CaFeAuSi2 (I-4m2)

This crystal was modelled from CaRuPtSi2 (I-4m2) by replacing Ru by Fe, then replacing Pt by Au.

Structure relaxed by PBEsol in the program VASP. Relaxed separately: the machine-learned potential PET-OMat-S and r2SCAN (GPAW).

Computing times, on virtual CPUs of a shared Intel Xeon server
Method | k-points | One run
PBEsol (VASP) | 11×11×11 | not given
OFR2 (VASP) | 11×11×11 | not given
r2SCAN (GPAW) | 11×11×11 | 5.4 min on 8 CPUs
PET-OMat-S | n/a | under 1 s on 1 CPU
PBEsol+DMFT (w2dynamics) | 12×12×12 | not given
One run is the wall time to compute the 5-atom cell from scratch, at fixed geometry with those k-points, plus any analysis of its bands, orbitals and charges, which differs between methods. DMFT's k-points and times are for primitive cells, which can have fewer atoms, and one run covers its bands and all the iterations of its loop.

The density of states is a broadened average over interpolated bands, and can be 20% or more from the value at the Fermi level itself. Bulk CaFeAuSi2 was computed with parallel spins. At its relaxed geometry under PBEsol, the lower of two antiparallel starts ends about 75 meV per magnetic atom lower, so the moment, gap and stability given are not the ground state's.

Property | PBEsol | PET-OMat-S | r2SCAN
Formation energy (eV/atom) | −0.465 | −0.416 | n/a
Spin moment per atom (μB) | 0.33 | n/a | 0.52
Volume per atom (Å³) | 16.71 | 17.38 | n/a
Bulk modulus (GPa) | n/a | 88 | n/a
Density of states at E_F (states/eV per atom) | 0.74 | n/a | 0.58

It has no band gap in PBEsol, and the states at the Fermi level are mainly Fe d. Dynamical mean-field theory (PBEsol+DMFT in w2dynamics; U = 6.6 eV and J = 0.82 eV on Fe d) describes the paramagnet at 600 K. Such results depend on U and J. The paramagnet is a metal whose quasiparticles are damped, so its mass enhancement is rough. It has a mass enhancement of 2.5 and unscreened d moments of up to 1.2 μB.

At 0 K, PET-OMat-S finds no imaginary vibration in a supercell of 40 atoms.

Tetragonal, I-4m2 (No. 119), with a = 4.088 Å, c = 9.999 Å
Si 4e (0, 0, 0.380)
Ca 2a (0, 0, 0)
Fe 2d (1/2, 0, 1/4)
Au 2c (0, 1/2, 1/4)